Orthorhombic V2Pd2Ag from first principles

The starting structure is that of Ti2Pd3 (Cmcm), with Ti replaced by V, and the Pd on one of its sites replaced by Ag.

Method
VASP relaxed the atoms and the lattice in PBE, with PBE PAW potentials (V_pv, Pd, Ag), a 520 eV cutoff, Gaussian smearing of 0.1 eV and 6×6×2 k-points along the computed cell's own vectors. The spins are collinear and spin–orbit coupling is left out, so no moment has an orbital part. An atom's moment is the part within a sphere round it, so the atoms' moments needn't add up to the cell's. In a test, such moments on V to Ni lay typically 0.2 to 0.4 μB from measured ordered moments. In a test, a search of spin orders like the one below ended with antiparallel spins for three in four known antiferromagnets, and with parallel ones for seven in eight ferromagnets.

Computing times, on virtual CPUs of a shared server
Method | k-points | Work | Runs | Total CPU time
PBE (VASP) | 6×6×2 | 1 cell of 20 atoms, relaxed | 10 | 13 h
A total includes any relaxation, mostly from another method's geometry, and further runs for band edges, spin states, other properties or references, whose cells and meshes can differ.

The PBE formation energy is against the pure elements, each relaxed by the same method, and has no fitted corrections. In a test on known compounds, such values lay typically 0.05 eV per atom from measured enthalpies, and over 0.18 in one case of ten.

Structure
The crystal is orthorhombic (Cmcm). Its 20-atom cell in extended XYZ format, in Å:
20
Lattice="0 0 4.4953 0 -4.8082 0 14.0945 0 0" pbc="T T T"
V 8.582 -1.559 1.124
V 5.513 -3.25 3.372
V 5.513 -1.559 1.124
V 8.582 -3.25 3.372
V 1.535 -3.963 1.124
V 12.56 -0.845 3.372
V 12.56 -3.963 1.124
V 1.535 -0.845 3.372
Pd 4.266 -0.85 3.372
Pd 9.829 -3.958 1.124
Pd 4.266 -3.958 1.124
Pd 9.829 -0.85 3.372
Pd 11.313 -3.254 3.372
Pd 2.781 -1.554 1.124
Pd 11.313 -1.554 1.124
Pd 2.781 -3.254 3.372
Ag 7.047 -3.948 1.124
Ag 7.047 -0.86 3.372
Ag 0 -1.544 1.124
Ag 0 -3.264 3.372

Spin moments in μB, in the same order of atoms:
PBE: 1.27 1.27 −1.27 −1.27 −1.27 −1.27 1.27 1.27 −0.02 −0.02 0.02 0.02 0.02 0.02 −0.02 −0.02 0.00 0.00 0.00 0.00

Results
Net spin moment of the 20-atom cell: PBE gives 0.00 μB
Formation energy: PBE gives 0.035 eV/atom
Volume: PBE gives 15.23 Å³ per atom

In PBE the state given has antiparallel spins that cancel, and no gap or one of under 0.1 eV. Its spins started with sizes of 2.5 μB on V. The cell was doubled to hold this order. The crystal was first relaxed from a start with parallel spins, and two other patterns of signs were then tried at that geometry. The lower lay 23 meV per atom of V below the first state, so it was relaxed in its turn and is the one given. The first had parallel spins, with a net moment of 7.68 μB for this cell. An order that wasn't tried may lie lower. The relaxation kept the symmetry of the atoms and their starting spins. Any distortions of under 0.02 Å were then averaged out.

As the formation energy is positive, the crystal is unstable against its elements in this method.